Relaxed structures: Ga2Al3P2As3

A uniaxial stress strained Ga2Al3P2As3 along [1-100]. Positive strain is tensile. Indices refer to the conventional cell of the ordered crystal (R3m). The atoms and the rest of the lattice relaxed, so that the only stress is the imposed one.

Ga2Al3P2As3 (R3m), relaxed in PBEsol (VASP):
{"group": "R3m", "cell": {"a": 3.951, "c": 48.362}, "sites": [["Al", "3a", 0, 0, 0.1976], ["Al", "3a", 0, 0, 0.5994], ["Al", "3a", 0, 0, 0.7999], ["As", "3a", 0, 0, 0.3516], ["As", "3a", 0, 0, 0.5486], ["As", "3a", 0, 0, 0.9503], ["Ga", "3a", 0, 0, 0.0009], ["Ga", "3a", 0, 0, 0.4022], ["P", "3a", 0, 0, 0.1486], ["P", "3a", 0, 0, 0.7509]]}

Ga2Al3P2As3 (R3m), +1% uniaxial strain along [1-100], relaxed in PBEsol (VASP):
{"group": "Cm", "cell": {"a": 6.912, "b": 3.939, "c": 16.266, "beta": 98.38}, "sites": [["Al", "2a", 0.0998, 0.5, 0.7985], ["Al", "2a", 0.1981, 0, 0.593], ["Al", "2a", 0.3005, 0.5, 0.3998], ["As", "2a", 0.0479, 0.5, 0.6458], ["As", "2a", 0.351, 0, 0.0546], ["As", "2a", 0.4495, 0.5, 0.8506], ["Ga", "2a", 0.0014, 0, 0.0028], ["Ga", "2a", 0.4029, 0, 0.2067], ["P", "2a", 0.1481, 0, 0.4456], ["P", "2a", 0.2508, 0.5, 0.2526]]}

Ga2Al3P2As3 (R3m), +2% uniaxial strain along [1-100], relaxed in PBEsol (VASP):
{"group": "Cm", "cell": {"a": 6.981, "b": 3.927, "c": 16.249, "beta": 98.69}, "sites": [["Al", "2a", 0.199, 0, 0.6], ["Al", "2a", 0.3014, 0.5, 0.4068], ["Al", "2a", 0.3997, 0, 0.2014], ["As", "2a", 0.0512, 0, 0.1496], ["As", "2a", 0.1495, 0.5, 0.9456], ["As", "2a", 0.4526, 0, 0.3544], ["Ga", "2a", 0.0966, 0.5, 0.7931], ["Ga", "2a", 0.4982, 0.5, 0.997], ["P", "2a", 0.2495, 0, 0.7475], ["P", "2a", 0.3523, 0.5, 0.5545]]}

Ga2Al3P2As3 (R3m), +3% uniaxial strain along [1-100], relaxed in PBEsol (VASP):
{"group": "Cm", "cell": {"a": 7.049, "b": 3.917, "c": 16.231, "beta": 98.98}, "sites": [["Al", "2a", 0.1986, 0, 0.5998], ["Al", "2a", 0.3008, 0.5, 0.4067], ["Al", "2a", 0.3992, 0, 0.2013], ["As", "2a", 0.0518, 0, 0.1499], ["As", "2a", 0.15, 0.5, 0.9458], ["As", "2a", 0.4532, 0, 0.3546], ["Ga", "2a", 0.0963, 0.5, 0.7929], ["Ga", "2a", 0.4977, 0.5, 0.9969], ["P", "2a", 0.2498, 0, 0.7475], ["P", "2a", 0.3527, 0.5, 0.5546]]}

Ga2Al3P2As3 (R3m), +3% uniaxial strain along [1-100], other dimensions held, relaxed in PBEsol (VASP):
{"group": "Cm", "cell": {"a": 7.049, "b": 3.951, "c": 16.291, "beta": 98.29}, "sites": [["Al", "2a", 0.101, 0.5, 0.7987], ["Al", "2a", 0.1988, 0, 0.5933], ["Al", "2a", 0.301, 0.5, 0.4001], ["As", "2a", 0.0467, 0.5, 0.6454], ["As", "2a", 0.3505, 0, 0.0542], ["As", "2a", 0.4487, 0.5, 0.8501], ["Ga", "2a", 0.0026, 0, 0.003], ["Ga", "2a", 0.4034, 0, 0.207], ["P", "2a", 0.1472, 0, 0.4455], ["P", "2a", 0.2502, 0.5, 0.2526]]}
